Relaxed structures: TaMoSe4

In TaMoSe4, every Ta atom was replaced by V or Nb. Each began in the structure of TaMoSe4, and the atoms and the lattice relaxed within its symmetry.

VMoSe4 (P-6m2), spin-polarized, relaxed in rev-vdW-DF2 (VASP):
{"group": "P-6m2", "cell": {"a": 3.311, "c": 12.807}, "sites": [["Mo", "1b", 0, 0, 0.5], ["Se", "2g", 0, 0, 0.1247], ["Se", "2h", "1/3", "2/3", 0.3694], ["V", "1c", "1/3", "2/3", 0]]}

VMoSe4 (P-6m2), held on the lattice of TaMoSe4, spin-polarized, relaxed in rev-vdW-DF2 (VASP):
{"group": "P-6m2", "cell": {"a": 3.378, "c": 12.94}, "sites": [["Mo", "1b", 0, 0, 0.5], ["Se", "2g", 0, 0, 0.1223], ["Se", "2h", "1/3", "2/3", 0.3723], ["V", "1c", "1/3", "2/3", 0]]}
